Crystal record: LaHgSi (P63/mmc)

LaHgSi was modelled from LaZnSi (P63/mmc) by replacing Zn by Hg.

Our DFT code relaxed the cell in PBEsol, with our DFT code's soft PAW datasets, plane waves to 420 eV, Gaussian smearing of 0.1 eV. A copy was also relaxed with the hybrid HSE06 (our DFT code), the machine-learned potential PET-OMat-S and r2SCAN (our DFT code).

Computing times, on virtual CPUs of a shared AMD EPYC server
Method | k-points | One run
PBEsol (our DFT code) | 10×10×4 | 44 s on 1 CPU
MVS (VASP) | 10×10×4 | not given
r2SCAN (our DFT code) | 10×10×4 | 20 s on 1 CPU
HSE06 (our DFT code) | 8×8×3 | 27 s on 4 CPUs
PET-OMat-S | n/a | under 1 s on 1 CPU
One run is the wall time to compute the 6-atom cell from scratch, at fixed geometry with those k-points, plus any analysis of its bands, orbitals and charges, which differs between methods.

PBEsol: This metal's phonons change too much with the k-mesh or smearing to give. HSE06 tends to make a metal's bands too wide and its moments too large, so a GGA is often nearer to measurement. The density of states is a broadened average over interpolated bands, and can be 20% or more from the value at the Fermi level itself.

Property | PBEsol | HSE06 | PET-OMat-S | r2SCAN
Formation energy (eV/atom) | −0.610 | −0.635 | −0.511 | −0.619
Volume per atom (Å³) | 23.97 | 24.70 | 24.97 | 24.85
Bulk modulus (GPa) | 82 | 80 | 72 | 80
Density of states at E_F (states/eV per atom) | 0.67 | 0.43 | n/a | 0.56
Shear modulus (GPa) | 51 | 54 | 45 | 52
Debye temperature from elasticity (K) | 282 | 291 | 264 | 284

It has no band gap in PBEsol. It has none in HSE06 either.

At 0 K, PBEsol finds no imaginary vibration at the zone centre, though PET-OMat-S finds a vibration that is very soft or unstable.

The crystal is hexagonal (P63/mmc). Its primitive cell in fractional coordinates:
a, b, c = 4.378, 4.378, 8.665 Å; α, β, γ = 90°, 90°, 120°
Si 0.3333 0.6667 0.75
Si 0.6667 0.3333 0.25
Hg 0.3333 0.6667 0.25
Hg 0.6667 0.3333 0.75
La 0 0 0
La 0 0 0.5